Relaxed structures: Cd3HgS4

In Cd3HgS4, every S atom was replaced by Se or Te. Each began in the structure of Cd3HgS4, and the atoms and the lattice relaxed within its symmetry.

Cd3HgSe4 (R3m), relaxed in r2SCAN:
{"group": "R3m", "cell": {"a": 4.348, "c": 42.533}, "sites": [["Cd", "3a", 0, 0, 0.0001], ["Cd", "3a", 0, 0, 0.4996], ["Cd", "3a", 0, 0, 0.7499], ["Hg", "3a", 0, 0, 0.2502], ["Se", "3a", 0, 0, 0.0627], ["Se", "3a", 0, 0, 0.3131], ["Se", "3a", 0, 0, 0.5621], ["Se", "3a", 0, 0, 0.8124]]}

Cd3HgTe4 (R3m), relaxed in r2SCAN:
{"group": "R3m", "cell": {"a": 4.642, "c": 45.419}, "sites": [["Cd", "3a", 0, 0, 0.0001], ["Cd", "3a", 0, 0, 0.25], ["Cd", "3a", 0, 0, 0.5001], ["Hg", "3a", 0, 0, 0.75], ["Te", "3a", 0, 0, 0.1875], ["Te", "3a", 0, 0, 0.4376], ["Te", "3a", 0, 0, 0.6873], ["Te", "3a", 0, 0, 0.9374]]}

Cd3HgSe4 (R3m), held on the lattice of Cd3HgS4, relaxed in r2SCAN:
{"group": "R3m", "cell": {"a": 4.167, "c": 40.768}, "sites": [["Cd", "3a", 0, 0, 0.0002], ["Cd", "3a", 0, 0, 0.4994], ["Cd", "3a", 0, 0, 0.7499], ["Hg", "3a", 0, 0, 0.2503], ["Se", "3a", 0, 0, 0.0627], ["Se", "3a", 0, 0, 0.3132], ["Se", "3a", 0, 0, 0.5619], ["Se", "3a", 0, 0, 0.8124]]}
